Relaxed structures from a DFT study of interstitial Ru in Ta3N5 (Cmcm)

They can include metastable forms and reference structures, such as a clean host or a free molecule. Learned potentials proposed many of the starting structures, and made any amorphous part.

A periodic cell (N100RuTa60, charge +4), relaxed in r2SCAN:
161
Lattice="5.8084 -5.1308 10.2984 5.8084 -5.1308 -10.2984 13.553 5.1308 0" pbc="T T T"
Ta 15.473 -1.36 -9.658
N 13.541 -1.965 -9.543
N 6.106 -4.637 -8.994
N 9.381 -4.64 -8.995
Ru 7.743 -5.241 -7.723
Ta 13.554 -3.109 -7.724
Ta 9.669 -2.99 -7.724
N 11.606 -2.428 -7.724
N 15.465 -2.417 -7.724
N 6.109 -4.637 -6.453
N 9.382 -4.64 -6.452
N 13.562 -4.641 -6.378
N 15.477 0.497 -6.378
N 7.75 -6.82 -6.191
N 5.802 -1.994 -5.889
N 9.674 -1.994 -5.89
N 13.54 -1.965 -5.906
N 17.409 -1.939 -5.938
Ta 9.733 -6.51 -5.777
Ta 11.627 -1.356 -5.76
Ta 15.472 -1.36 -5.79
Ta 19.314 -1.381 -5.775
Ta 7.741 -1.343 -5.741
Ta 13.552 -3.762 -4.54
Ta 17.44 -3.764 -4.537
Ta 5.817 -3.726 -4.47
Ta 9.668 -3.723 -4.467
N 19.415 -3.092 -4.469
Ta 15.487 1.368 -4.542
N 3.871 -3.159 -4.387
N 11.612 -3.167 -4.402
N 15.504 -3.17 -4.413
N 7.738 -3.137 -4.365
N 13.555 1.991 -4.373
N 9.787 -5.599 -3.962
N 19.256 -0.467 -3.967
N 13.569 -5.612 -3.931
N 7.751 -0.459 -3.905
N 11.61 -0.475 -3.926
N 15.48 -0.485 -3.938
N 11.602 -7.853 -2.568
Ta 9.67 -7.111 -2.572
Ta 13.555 -7.129 -2.593
N 5.794 -2.722 -2.582
N 9.679 -2.715 -2.596
N 13.561 -2.693 -2.594
N 17.45 -2.712 -2.603
N 21.3 -2.673 -2.576
Ta 3.862 -1.981 -2.579
Ta 7.747 -1.998 -2.556
Ta 11.644 -2.009 -2.581
Ta 15.504 -2.038 -2.628
Ta 19.356 -1.984 -2.577
N 15.492 2.458 -2.573
Ta 13.548 3.147 -2.572
N 11.642 2.42 -2.546
N 15.506 -0.492 -1.279
N 9.66 -5.605 -1.236
N 13.561 -5.59 -1.245
N 17.419 -5.606 -1.223
N 21.29 -5.615 -1.212
N 3.978 -0.467 -1.187
N 7.761 -0.481 -1.218
N 11.666 -0.471 -1.236
N 19.342 -0.46 -1.245
N 9.679 -8.29 -0.762
N 13.546 -8.268 -0.784
N 7.74 -3.16 -0.76
N 11.621 -3.151 -0.776
N 15.499 -3.11 -0.768
N 19.363 -3.14 -0.776
Ta 11.625 -8.856 -0.679
N 3.838 -3.09 -0.69
Ta 15.499 1.296 -0.721
N 9.696 1.96 -0.736
N 13.607 2.038 -0.681
Ta 5.814 -3.753 -0.605
Ta 9.684 -3.752 -0.605
Ta 17.433 -3.751 -0.622
Ta 21.295 -3.763 -0.609
Ta 13.557 -3.744 -0.629
Ta 7.743 1.369 -0.61
Ta 11.631 1.367 -0.613
Ta 9.658 -6.497 0.606
Ta 13.55 -6.473 0.592
Ta 17.437 -6.487 0.611
Ta 3.925 -1.377 0.626
Ta 7.772 -1.361 0.637
Ta 11.627 -1.372 0.613
Ta 15.495 -1.387 0.619
Ta 19.36 -1.371 0.608
Ta 13.506 3.75 0.625
N 11.611 -7.124 0.739
N 15.483 -7.125 0.74
N 9.698 -1.984 0.752
N 13.564 -1.961 0.754
N 17.43 -1.968 0.755
N 21.295 -1.966 0.756
N 5.835 -1.945 0.783
N 11.601 3.192 0.788
N 1.942 -1.688 1.045
N 15.5 0.523 1.145
N 9.692 -4.653 1.22
N 5.837 -4.649 1.209
N 13.559 -4.631 1.217
N 17.419 -4.638 1.222
N 21.284 -4.634 1.228
N 7.754 0.49 1.229
N 11.593 0.479 1.213
Ta 11.62 -8.121 2.574
N 9.678 -7.556 2.574
N 13.547 -7.388 2.574
Ta 5.829 -3.143 2.574
Ta 9.693 -3.115 2.574
Ta 13.549 -3.104 2.574
Ta 17.431 -3.107 2.574
Ta 21.282 -3.102 2.574
N 3.915 -2.562 2.576
N 7.78 -2.417 2.574
N 11.631 -2.419 2.574
N 15.495 -2.376 2.574
N 19.357 -2.412 2.574
Ta 15.491 1.919 2.574
Ta 11.604 1.982 2.574
N 13.524 2.553 2.575
N 9.692 -4.653 3.929
N 5.837 -4.649 3.94
N 13.559 -4.632 3.932
N 17.419 -4.638 3.926
N 11.593 0.479 3.936
N 15.501 0.522 4.004
N 9.698 -1.984 4.396
N 13.563 -1.962 4.395
N 17.429 -1.968 4.394
N 21.294 -1.966 4.392
N 5.836 -1.945 4.366
Ta 9.657 -6.498 4.543
Ta 7.771 -1.361 4.512
Ta 11.626 -1.371 4.537
Ta 15.494 -1.387 4.53
Ta 19.359 -1.371 4.541
Ta 5.814 -3.753 5.754
Ta 9.685 -3.752 5.753
Ta 17.434 -3.751 5.77
Ta 13.558 -3.744 5.777
N 3.838 -3.091 5.84
N 7.741 -3.16 5.91
N 11.622 -3.152 5.926
N 15.5 -3.11 5.917
Ta 15.499 1.296 5.868
N 9.66 -5.605 6.385
N 11.666 -0.471 6.385
N 15.505 -0.492 6.428
N 19.342 -0.46 6.394
N 9.679 -2.714 7.745
N 13.561 -2.693 7.744
Ta 11.644 -2.009 7.731
Ta 15.504 -2.038 7.778
N 19.26 -0.467 9.117
Ta 9.668 -3.722 9.616
N 11.611 -3.167 9.552

A periodic cell (N100RuTa60), relaxed in r2SCAN:
161
Lattice="5.8084 -5.1308 10.2984 5.8084 -5.1308 -10.2984 13.553 5.1308 0" pbc="T T T"
Ta 15.483 -1.356 -9.692
N 13.551 -1.964 -9.55
N 5.808 -4.668 -9.119
Ta 9.655 -3.089 -7.72
Ta 13.546 -3.093 -7.727
N 11.608 -2.41 -7.734
N 15.485 -2.418 -7.738
N 5.786 -4.68 -6.408
N 9.662 -4.638 -6.39
N 13.552 -4.637 -6.388
N 15.506 0.477 -6.394
N 5.804 -2.096 -6.032
N 9.655 -1.963 -5.91
N 13.549 -1.957 -5.921
N 17.418 -2.024 -5.908
N 21.285 -1.966 -5.923
Ta 9.664 -6.484 -5.774
Ta 11.588 -1.366 -5.776
Ta 15.484 -1.371 -5.778
Ta 19.349 -1.378 -5.779
Ta 7.661 -1.352 -5.739
Ta 5.804 -3.76 -4.601
Ta 15.498 1.373 -4.554
Ta 13.548 -3.752 -4.548
Ta 17.422 -3.778 -4.518
Ta 9.673 -3.745 -4.549
N 3.878 -3.166 -4.374
N 7.733 -3.166 -4.373
N 15.49 -3.174 -4.399
N 19.354 -3.178 -4.389
N 11.617 -3.149 -4.412
N 13.558 1.979 -4.42
N 9.676 -5.605 -3.94
N 13.539 -5.598 -3.934
N 7.955 -0.455 -3.884
N 11.615 -0.476 -3.935
N 15.493 -0.488 -3.94
N 19.349 -0.478 -3.942
N 5.805 -2.406 -2.667
N 11.602 -7.825 -2.581
Ta 9.675 -7.137 -2.589
Ta 13.541 -7.134 -2.584
N 9.72 -2.735 -2.58
N 13.557 -2.699 -2.587
N 17.423 -2.729 -2.597
N 21.287 -2.684 -2.587
Ta 11.626 -2.015 -2.593
Ta 15.489 -2.019 -2.592
Ta 19.362 -2.005 -2.595
N 11.626 2.425 -2.579
N 15.451 2.379 -2.581
Ta 13.549 3.108 -2.597
Ta 3.821 -2.021 -2.542
Ta 7.792 -2.02 -2.543
N 9.681 -5.612 -1.238
N 13.548 -5.606 -1.236
N 17.428 -5.616 -1.24
N 21.294 -5.604 -1.238
N 3.831 -0.479 -1.207
N 7.786 -0.477 -1.207
N 11.613 -0.484 -1.238
N 15.488 -0.492 -1.237
N 19.352 -0.461 -1.244
N 9.67 -8.294 -0.777
N 13.546 -8.288 -0.778
N 3.877 -3.174 -0.787
N 7.738 -3.172 -0.788
N 11.623 -3.157 -0.764
N 15.491 -3.164 -0.772
N 19.353 -3.138 -0.769
N 9.68 1.981 -0.773
N 13.547 1.96 -0.763
Ta 11.609 -8.902 -0.66
Ta 5.807 -3.763 -0.573
Ta 9.694 -3.766 -0.631
Ta 13.555 -3.76 -0.626
Ta 17.422 -3.761 -0.621
Ta 21.293 -3.755 -0.63
Ta 7.755 1.376 -0.623
Ta 11.613 1.366 -0.635
Ta 15.478 1.356 -0.632
Ta 9.671 -6.501 0.61
Ta 13.551 -6.499 0.611
Ta 17.421 -6.5 0.624
Ta 3.867 -1.351 0.631
Ta 7.75 -1.352 0.63
Ta 11.613 -1.373 0.599
Ta 15.48 -1.372 0.612
Ta 19.355 -1.381 0.599
Ta 13.556 3.744 0.589
N 11.611 -7.107 0.722
N 15.486 -7.096 0.743
N 9.678 -1.976 0.75
N 17.421 -1.974 0.75
N 21.289 -1.962 0.743
N 11.611 3.165 0.746
N 15.491 3.15 0.746
N 5.808 -1.952 0.76
N 13.55 -1.968 0.753
N 9.684 -4.651 1.215
N 5.801 -4.633 1.203
N 13.552 -4.647 1.214
N 17.428 -4.645 1.214
N 21.29 -4.638 1.211
N 3.86 0.496 1.225
N 7.747 0.497 1.225
N 11.604 0.484 1.211
N 15.482 0.477 1.217
Ta 11.608 -8.255 2.493
N 9.676 -7.558 2.54
N 13.545 -7.552 2.544
Ta 11.609 2.032 2.538
Ta 5.802 -3.092 2.581
Ta 9.672 -3.129 2.57
Ta 13.554 -3.127 2.572
Ta 17.426 -3.103 2.573
Ta 21.309 -3.099 2.572
N 3.864 -2.428 2.567
N 7.746 -2.418 2.573
N 11.613 -2.434 2.558
N 15.486 -2.425 2.569
N 19.366 -2.413 2.556
Ta 15.479 2.018 2.563
N 13.547 2.695 2.555
N 5.819 -4.635 3.906
N 9.654 -4.65 3.9
N 13.569 -4.649 3.9
N 17.419 -4.642 3.909
N 11.614 0.475 3.885
N 15.483 0.488 3.915
N 9.682 -1.98 4.406
N 13.548 -1.981 4.405
N 17.438 -1.953 4.363
N 21.32 -1.974 4.383
N 5.795 -1.948 4.367
Ta 11.615 -1.329 4.444
Ta 7.733 -1.357 4.527
Ta 15.505 -1.366 4.522
Ta 19.391 -1.364 4.512
Ta 9.754 -6.485 4.558
Ta 17.439 -3.757 5.748
Ta 9.639 -3.728 5.742
Ta 13.592 -3.727 5.743
Ta 5.795 -3.761 5.754
Ta 15.487 1.372 5.755
N 3.864 -3.151 5.897
N 7.698 -3.12 5.899
N 15.531 -3.121 5.896
N 11.615 -3.444 5.973
N 11.614 -0.56 6.314
N 9.467 -5.588 6.414
N 15.507 -0.471 6.366
N 19.366 -0.48 6.356
Ru 11.615 -5.535 6.546
N 9.67 -2.673 7.705
N 13.562 -2.675 7.704
Ta 15.501 -2.007 7.712
Ta 11.617 -2.017 7.757
N 19.363 -0.494 9.044
N 11.615 -3.163 9.538
Ta 9.666 -3.756 9.676

A periodic cell (N100RuTa60, charge -1, atomic moments summing to 0.9 μB), relaxed in r2SCAN:
161
Lattice="5.8084 -5.1308 10.2984 5.8084 -5.1308 -10.2984 13.553 5.1308 0" pbc="T T T"
Ta 15.482 -1.384 -9.691
N 13.55 -1.996 -9.546
N 5.787 -4.656 -9.079
Ta 9.673 -3.153 -7.739
Ta 13.549 -3.136 -7.733
N 11.611 -2.476 -7.726
N 15.48 -2.44 -7.727
N 5.797 -4.657 -6.381
N 9.678 -4.685 -6.383
N 13.568 -4.666 -6.378
N 15.475 0.471 -6.386
N 9.679 -2.005 -5.917
N 13.548 -1.991 -5.915
N 17.408 -1.992 -5.904
N 21.282 -1.965 -5.902
Ta 9.68 -6.523 -5.752
Ta 7.746 -1.387 -5.778
Ta 11.613 -1.401 -5.77
Ta 15.481 -1.381 -5.774
Ta 19.335 -1.375 -5.768
Ta 5.805 -3.778 -4.54
Ta 9.682 -3.781 -4.542
Ta 13.56 -3.781 -4.531
Ta 17.425 -3.786 -4.53
Ta 15.489 1.349 -4.548
N 3.87 -3.176 -4.396
N 7.745 -3.186 -4.394
N 11.618 -3.187 -4.397
N 15.488 -3.18 -4.4
N 19.359 -3.177 -4.399
N 13.555 1.954 -4.393
N 9.678 -5.64 -3.933
N 13.575 -5.629 -3.918
N 7.756 -0.505 -3.934
N 11.618 -0.508 -3.928
N 15.5 -0.499 -3.933
N 19.33 -0.494 -3.926
N 11.62 -7.842 -2.577
Ta 9.682 -7.171 -2.571
Ta 13.566 -7.17 -2.572
N 5.815 -2.713 -2.575
N 9.692 -2.728 -2.589
N 13.555 -2.733 -2.585
N 17.425 -2.749 -2.592
N 21.3 -2.727 -2.583
Ta 3.875 -2.028 -2.584
Ta 7.761 -2.038 -2.58
Ta 11.628 -2.038 -2.578
Ta 15.491 -2.039 -2.578
Ta 19.364 -2.039 -2.576
N 11.615 2.414 -2.587
N 15.487 2.416 -2.575
Ta 13.55 3.098 -2.577
N 15.442 -0.511 -1.258
N 19.415 -0.509 -1.257
N 17.426 -5.669 -1.228
N 9.676 -5.632 -1.233
N 13.562 -5.635 -1.224
N 21.291 -5.626 -1.23
N 3.867 -0.518 -1.236
N 7.777 -0.5 -1.239
N 11.633 -0.502 -1.234
N 9.677 -8.305 -0.765
N 13.553 -8.319 -0.765
N 7.772 -3.162 -0.769
N 11.627 -3.18 -0.77
N 15.493 -3.185 -0.772
N 19.358 -3.183 -0.771
N 9.682 1.954 -0.772
N 13.532 1.973 -0.767
Ta 5.828 -3.79 -0.651
N 3.873 -3.228 -0.746
Ta 15.472 1.34 -0.652
Ta 11.614 -8.904 -0.62
Ta 9.69 -3.778 -0.62
Ta 13.56 -3.776 -0.615
Ta 17.424 -3.801 -0.633
Ta 21.291 -3.77 -0.615
Ta 7.75 1.347 -0.626
Ta 11.615 1.351 -0.621
Ta 9.659 -6.514 0.614
Ta 13.549 -6.522 0.614
Ta 17.422 -6.54 0.609
Ta 3.874 -1.43 0.601
Ta 7.769 -1.386 0.607
Ta 11.645 -1.386 0.61
Ta 15.554 -1.377 0.606
Ta 19.294 -1.374 0.604
Ta 13.538 3.752 0.608
N 17.426 -2.138 0.734
N 11.611 -7.112 0.755
N 15.483 -7.137 0.752
N 9.711 -1.998 0.752
N 13.57 -1.997 0.755
N 21.286 -1.99 0.755
N 5.838 -1.949 0.762
N 11.596 3.14 0.751
N 15.463 3.177 0.763
N 6.019 -4.655 1.245
N 9.677 -4.665 1.223
N 13.555 -4.672 1.225
N 17.416 -4.715 1.236
N 21.29 -4.665 1.224
N 3.864 0.441 1.228
N 7.771 0.466 1.217
N 11.624 0.466 1.219
N 15.286 0.473 1.244
Ru 17.43 0.782 1.201
Ta 11.607 -8.254 2.564
N 9.674 -7.573 2.57
N 13.55 -7.585 2.569
Ta 17.422 -3.168 2.566
Ta 5.864 -3.09 2.607
Ta 9.701 -3.124 2.566
Ta 13.567 -3.121 2.555
Ta 21.281 -3.116 2.553
N 3.873 -2.55 2.57
N 7.798 -2.399 2.581
N 11.632 -2.444 2.573
N 15.505 -2.442 2.569
N 19.346 -2.441 2.569
Ta 11.598 2.003 2.567
Ta 15.434 2.04 2.607
N 13.502 2.732 2.578
N 5.826 -4.652 3.931
N 9.683 -4.667 3.924
N 13.566 -4.668 3.912
N 17.423 -4.68 3.927
N 11.617 0.463 3.915
N 15.478 0.477 3.928
N 11.616 -7.113 4.383
N 5.825 -1.965 4.398
N 9.701 -1.994 4.399
N 13.565 -1.991 4.381
N 17.427 -1.991 4.387
N 21.291 -1.983 4.378
Ta 9.677 -6.52 4.519
Ta 7.772 -1.38 4.535
Ta 11.63 -1.383 4.527
Ta 15.496 -1.381 4.524
Ta 19.356 -1.38 4.525
Ta 5.816 -3.779 5.773
Ta 9.69 -3.781 5.766
Ta 13.563 -3.785 5.754
Ta 17.428 -3.785 5.764
Ta 15.485 1.351 5.773
N 3.875 -3.183 5.906
N 7.754 -3.179 5.911
N 11.627 -3.192 5.903
N 15.494 -3.177 5.903
N 9.68 -5.641 6.374
N 11.629 -0.511 6.37
N 15.491 -0.5 6.373
N 19.36 -0.497 6.373
N 9.685 -2.729 7.721
N 13.559 -2.725 7.716
Ta 11.623 -2.053 7.722
Ta 15.492 -2.034 7.721
N 19.346 -0.489 9.063
N 11.615 -3.224 9.525
Ta 9.68 -3.803 9.693

A periodic cell (N100RuTa60, charge +1, atomic moments summing to 0.9 μB), relaxed in r2SCAN:
161
Lattice="5.8084 -5.1308 10.2984 5.8084 -5.1308 -10.2984 13.553 5.1308 0" pbc="T T T"
Ta 15.486 -1.377 -9.689
N 13.544 -1.96 -9.541
N 5.805 -4.657 -9.078
Ta 9.679 -3.132 -7.731
Ta 13.548 -3.116 -7.731
N 11.614 -2.404 -7.737
N 15.478 -2.433 -7.728
N 5.803 -4.655 -6.376
N 9.689 -4.672 -6.384
N 13.554 -4.648 -6.38
N 15.495 0.472 -6.377
N 9.685 -1.998 -5.908
N 13.547 -1.974 -5.912
N 17.415 -1.982 -5.908
N 21.302 -1.963 -5.936
Ta 7.747 -1.383 -5.772
Ta 11.618 -1.376 -5.763
Ta 15.483 -1.38 -5.771
Ta 19.343 -1.375 -5.773
Ta 9.682 -6.501 -5.717
Ta 5.812 -3.77 -4.54
Ta 9.686 -3.756 -4.54
Ta 13.558 -3.771 -4.533
Ta 17.428 -3.77 -4.549
Ta 15.493 1.359 -4.543
N 3.875 -3.168 -4.393
N 7.747 -3.175 -4.387
N 11.621 -3.162 -4.395
N 15.49 -3.17 -4.394
N 19.364 -3.164 -4.399
N 13.559 1.964 -4.392
N 9.684 -5.632 -3.937
N 13.564 -5.621 -3.924
N 7.761 -0.495 -3.931
N 11.621 -0.485 -3.931
N 15.49 -0.49 -3.93
N 19.352 -0.489 -3.929
N 11.626 -7.842 -2.578
Ta 9.689 -7.174 -2.563
Ta 13.564 -7.163 -2.579
N 5.809 -2.707 -2.566
N 9.687 -2.712 -2.591
N 13.558 -2.717 -2.576
N 17.428 -2.7 -2.587
N 21.298 -2.721 -2.575
Ta 3.878 -2.009 -2.598
Ta 7.756 -2.021 -2.576
Ta 11.623 -2.026 -2.574
Ta 15.485 -2.017 -2.586
Ta 19.373 -2.017 -2.586
N 11.612 2.421 -2.589
N 15.495 2.422 -2.564
Ta 13.552 3.103 -2.574
N 17.421 -5.617 -1.259
N 9.688 -5.632 -1.234
N 13.566 -5.63 -1.229
N 21.291 -5.624 -1.235
N 3.893 -0.506 -1.223
N 7.736 -0.478 -1.235
N 11.611 -0.494 -1.232
N 15.424 -0.49 -1.25
N 19.436 -0.49 -1.249
N 9.69 -8.314 -0.774
N 13.567 -8.311 -0.766
N 11.617 -3.18 -0.779
N 7.768 -3.148 -0.769
N 9.671 1.963 -0.769
N 13.53 1.974 -0.768
Ta 5.832 -3.776 -0.653
Ta 17.426 -3.809 -0.712
N 3.875 -3.227 -0.723
N 15.499 -3.148 -0.737
N 19.355 -3.148 -0.735
Ta 15.471 1.355 -0.653
Ta 11.63 -8.908 -0.621
Ta 9.684 -3.776 -0.625
Ta 13.548 -3.777 -0.623
Ta 21.306 -3.775 -0.621
Ta 7.741 1.37 -0.623
Ta 11.609 1.361 -0.62
Ta 9.701 -6.51 0.613
Ta 13.559 -6.513 0.613
Ta 17.425 -6.491 0.636
Ta 3.876 -1.397 0.605
Ta 7.749 -1.368 0.609
Ta 11.602 -1.377 0.609
Ta 15.437 -1.405 0.596
Ta 19.416 -1.405 0.596
Ta 13.546 3.752 0.61
N 9.685 -1.989 0.75
N 11.604 3.147 0.749
N 11.629 -7.118 0.756
N 15.495 -7.114 0.758
N 5.822 -1.97 0.765
N 13.511 -2.014 0.757
N 21.346 -2.009 0.759
N 17.428 -1.646 0.818
N 15.48 3.16 0.764
N 6.031 -4.664 1.244
N 9.69 -4.659 1.218
N 13.549 -4.668 1.221
N 21.305 -4.662 1.221
N 17.423 -4.571 1.163
N 3.882 0.459 1.224
N 7.742 0.488 1.218
N 11.605 0.474 1.219
N 15.272 0.466 1.244
Ru 17.428 0.509 1.266
N 3.874 -2.672 2.484
Ta 11.622 -8.259 2.568
N 9.694 -7.571 2.582
N 13.562 -7.58 2.573
Ta 5.869 -3.104 2.602
Ta 9.691 -3.125 2.567
Ta 13.543 -3.133 2.57
Ta 17.425 -3.129 2.609
Ta 21.308 -3.131 2.569
N 15.486 -2.454 2.552
N 19.369 -2.452 2.552
N 7.788 -2.393 2.578
N 11.611 -2.439 2.58
Ta 11.597 2.01 2.562
Ta 15.431 2.027 2.599
N 13.508 2.728 2.575
N 5.837 -4.656 3.93
N 9.679 -4.661 3.923
N 13.552 -4.666 3.917
N 17.422 -4.648 3.912
N 11.614 0.473 3.916
N 15.468 0.475 3.929
N 11.624 -7.111 4.388
N 5.806 -1.964 4.366
N 9.687 -1.983 4.401
N 13.554 -1.987 4.38
N 17.428 -1.97 4.387
N 21.301 -1.983 4.381
Ta 9.686 -6.516 4.514
Ta 7.76 -1.366 4.527
Ta 11.617 -1.378 4.521
Ta 15.479 -1.378 4.525
Ta 19.371 -1.377 4.527
Ta 5.814 -3.778 5.772
Ta 9.679 -3.772 5.759
Ta 13.559 -3.777 5.758
Ta 17.428 -3.762 5.777
Ta 15.489 1.351 5.77
N 3.874 -3.178 5.911
N 7.746 -3.166 5.902
N 11.619 -3.179 5.902
N 15.491 -3.168 5.899
N 9.68 -5.631 6.376
N 11.623 -0.495 6.366
N 15.481 -0.495 6.37
N 19.366 -0.494 6.371
N 9.686 -2.727 7.716
N 13.55 -2.717 7.713
Ta 11.619 -2.043 7.692
Ta 15.485 -2.03 7.718
N 19.365 -0.491 9.063
N 11.616 -3.119 9.548
Ta 9.689 -3.775 9.684

A periodic cell (N100RuTa60, charge +3, atomic moments summing to 0.9 μB), relaxed in r2SCAN:
161
Lattice="5.8084 -5.1308 10.2984 5.8084 -5.1308 -10.2984 13.553 5.1308 0" pbc="T T T"
Ta 15.474 -1.35 -9.667
N 13.539 -1.953 -9.547
N 6.087 -4.627 -9.022
N 9.399 -4.629 -9.024
Ru 7.745 -5.28 -7.752
Ta 13.542 -3.096 -7.731
Ta 9.634 -2.991 -7.73
N 11.593 -2.421 -7.73
N 15.463 -2.406 -7.731
N 6.103 -4.632 -6.445
N 9.394 -4.633 -6.442
N 13.556 -4.631 -6.385
N 15.481 0.504 -6.383
N 21.302 -1.789 -6.099
N 9.67 -1.971 -5.896
N 13.538 -1.954 -5.914
N 17.411 -1.934 -5.938
Ta 9.717 -6.505 -5.783
Ta 15.474 -1.352 -5.794
Ta 19.33 -1.376 -5.78
Ta 11.619 -1.346 -5.773
Ta 7.742 -1.321 -5.747
Ta 17.433 -3.754 -4.541
Ta 5.821 -3.724 -4.492
Ta 9.666 -3.722 -4.49
Ta 13.548 -3.749 -4.548
N 19.395 -3.104 -4.451
Ta 15.49 1.378 -4.546
N 3.876 -3.153 -4.397
N 11.607 -3.156 -4.41
N 15.497 -3.155 -4.414
N 7.74 -3.124 -4.374
N 13.556 1.994 -4.38
N 9.773 -5.594 -3.963
N 19.269 -0.463 -3.968
N 13.566 -5.599 -3.938
N 11.608 -0.467 -3.934
N 15.482 -0.473 -3.941
N 7.749 -0.443 -3.905
N 11.61 -7.839 -2.573
Ta 9.675 -7.113 -2.58
Ta 13.556 -7.119 -2.598
N 5.8 -2.713 -2.59
N 9.677 -2.704 -2.6
N 13.555 -2.679 -2.599
N 17.441 -2.698 -2.602
N 21.302 -2.665 -2.586
Ta 3.868 -1.98 -2.584
Ta 7.747 -1.989 -2.565
Ta 11.633 -1.998 -2.589
Ta 15.501 -2.022 -2.626
Ta 19.359 -1.986 -2.585
N 11.636 2.434 -2.558
N 15.495 2.462 -2.579
Ta 13.552 3.147 -2.577
N 13.56 -5.571 -1.255
N 15.503 -0.475 -1.275
N 9.669 -5.598 -1.24
N 17.415 -5.596 -1.227
N 21.291 -5.602 -1.222
N 3.97 -0.461 -1.201
N 7.758 -0.469 -1.224
N 11.652 -0.461 -1.243
N 19.352 -0.457 -1.249
N 9.684 -8.28 -0.766
N 13.548 -8.256 -0.788
N 7.742 -3.147 -0.766
N 11.618 -3.138 -0.78
N 15.497 -3.103 -0.773
N 19.364 -3.135 -0.781
Ta 11.629 -8.851 -0.673
N 3.849 -3.095 -0.711
Ta 15.499 1.314 -0.701
N 9.691 1.977 -0.749
N 13.595 2.033 -0.703
Ta 21.298 -3.751 -0.62
Ta 5.815 -3.748 -0.615
Ta 9.683 -3.745 -0.616
Ta 13.555 -3.724 -0.637
Ta 17.43 -3.74 -0.627
Ta 7.742 1.382 -0.616
Ta 11.626 1.379 -0.621
Ta 9.669 -6.486 0.604
Ta 17.428 -6.477 0.611
Ta 13.551 -6.448 0.584
Ta 3.917 -1.37 0.617
Ta 7.766 -1.35 0.628
Ta 11.622 -1.358 0.606
Ta 15.495 -1.373 0.619
Ta 19.365 -1.362 0.604
Ta 13.515 3.759 0.618
N 11.618 -7.102 0.734
N 15.48 -7.101 0.734
N 9.694 -1.97 0.748
N 13.56 -1.943 0.748
N 17.432 -1.957 0.75
N 21.3 -1.958 0.752
N 5.832 -1.94 0.775
N 11.602 3.199 0.778
N 15.495 3.396 0.98
N 5.837 -4.641 1.205
N 9.688 -4.64 1.215
N 13.556 -4.609 1.209
N 17.419 -4.627 1.218
N 21.288 -4.624 1.22
N 7.749 0.501 1.223
N 11.589 0.492 1.208
N 15.501 0.523 1.156
Ta 11.654 -8.123 2.568
N 9.693 -7.553 2.568
N 13.548 -7.332 2.57
Ta 5.83 -3.132 2.57
Ta 9.691 -3.103 2.568
Ta 13.55 -3.087 2.568
Ta 17.432 -3.095 2.568
Ta 21.295 -3.093 2.567
N 3.915 -2.544 2.57
N 7.776 -2.408 2.569
N 11.627 -2.404 2.569
N 15.496 -2.376 2.566
N 19.363 -2.405 2.568
Ta 11.598 1.998 2.569
Ta 15.49 1.958 2.574
N 13.522 2.575 2.568
N 5.837 -4.642 3.932
N 9.693 -4.641 3.921
N 13.557 -4.61 3.928
N 17.419 -4.627 3.919
N 11.59 0.49 3.928
N 15.501 0.508 3.973
N 11.617 -7.107 4.403
N 9.694 -1.972 4.39
N 17.432 -1.959 4.387
N 21.3 -1.958 4.384
N 5.831 -1.942 4.365
N 13.56 -1.945 4.389
Ta 9.669 -6.488 4.531
Ta 7.764 -1.352 4.509
Ta 11.621 -1.359 4.532
Ta 15.495 -1.377 4.529
Ta 19.365 -1.363 4.534
Ta 5.818 -3.749 5.753
Ta 9.685 -3.745 5.751
Ta 13.557 -3.73 5.773
Ta 17.432 -3.743 5.763
Ta 15.499 1.324 5.819
N 3.857 -3.102 5.857
N 7.745 -3.146 5.905
N 11.62 -3.14 5.919
N 15.499 -3.109 5.915
N 9.665 -5.599 6.376
N 11.648 -0.462 6.38
N 15.505 -0.468 6.408
N 19.355 -0.458 6.386
N 9.679 -2.702 7.736
N 13.557 -2.676 7.737
Ta 11.635 -1.996 7.727
Ta 15.502 -2.017 7.761
N 19.273 -0.46 9.103
N 11.609 -3.155 9.547
Ta 9.668 -3.718 9.623
